BaCaCdP2 (Cmc21)

This crystal was built from BaCaCdSb2 (Cmc21) by replacing Sb by P.

r2SCAN: meta-GGA DFT (our DFT code), gave the structure
G0W0@r2SCAN: many-body GW (VASP), at the r2SCAN geometry

Computing times, on virtual CPUs of a shared AMD EPYC server
Method | k-points | One run
r2SCAN (our DFT code) | 5×4×5 | 2 min on 1 CPU
GLLB-SC (GPAW) | 5×4×5 | not given
mBEEF (VASP) | 5×4×5 | not given
M11 (VASP) | 3×2×3 | not given
HSE06 (VASP) | 3×2×3 | not given
G0W0@r2SCAN (VASP) | 2×2×2 | not given
One run is the wall time to compute the 10-atom cell from scratch, at fixed geometry with those k-points, plus any analysis of its bands, orbitals and charges, which differs between methods.

The G0W0@r2SCAN gap is rough, as its basis and k-mesh aren't fully converged. The formation energy's elemental references include orthorhombic P. For the thermal conductivity, force constants were fitted to randomly displaced supercells, with k-meshes of their own, for the phonons' Boltzmann equation with three-phonon, four-phonon and isotope scattering. The crystal is perfect, ordered and at its 0 K volume, and conduction and scattering by electrons are left out. With r2SCAN or PBEsol, half of about 90 measured crystals came within a fifth and nine in ten within a factor of 2, not counting the softest and most anharmonic, for which no value is given. Heat that tunnels between modes is added, by Wigner's formula. A random alloy can conduct several times less than an ordered one, and tens of times less if its masses differ widely. A learned potential lacks long-range dipole forces, and is typically 10 to 25% from DFT.

The crystal is orthorhombic (Cmc21). Its primitive cell in extended XYZ format, in Å:
10
Lattice="4.3426 0 0 0 0 7.0333 2.1713 -8.719 0" pbc="T T T"
Ca 2.171 -8.232 5.639
Ca 4.343 -0.487 2.122
Cd 2.171 -1.641 4.462
Cd 4.343 -7.078 0.945
P 2.171 -5.828 0.199
P 4.343 -2.891 3.716
P 2.171 -0.947 0.07
P 4.343 -7.772 3.587
Ba 2.171 -5.254 3.454
Ba 4.343 -3.465 6.971

Method | Band gap (eV) | Formation energy (eV/atom) | Volume per atom (Å³) | Mean lattice thermal conductivity at 300 K (W/(m K))
r2SCAN | 1.21 | −1.131 | 26.63 | 2.68
G0W0@r2SCAN | 1.66 | n/a | n/a | n/a

In r2SCAN the gap is indirect; the valence edge is mainly P p. M11 typically makes a semiconductor's gap 4.2 eV too wide. The hybrid M11 in the program VASP disagrees on the band gap, giving 6.03 eV. Local-orbital PBEsol in the program CP2K disagrees on the band gap, giving 0.77 eV.

At 0 K, r2SCAN finds no imaginary vibration at the zone centre.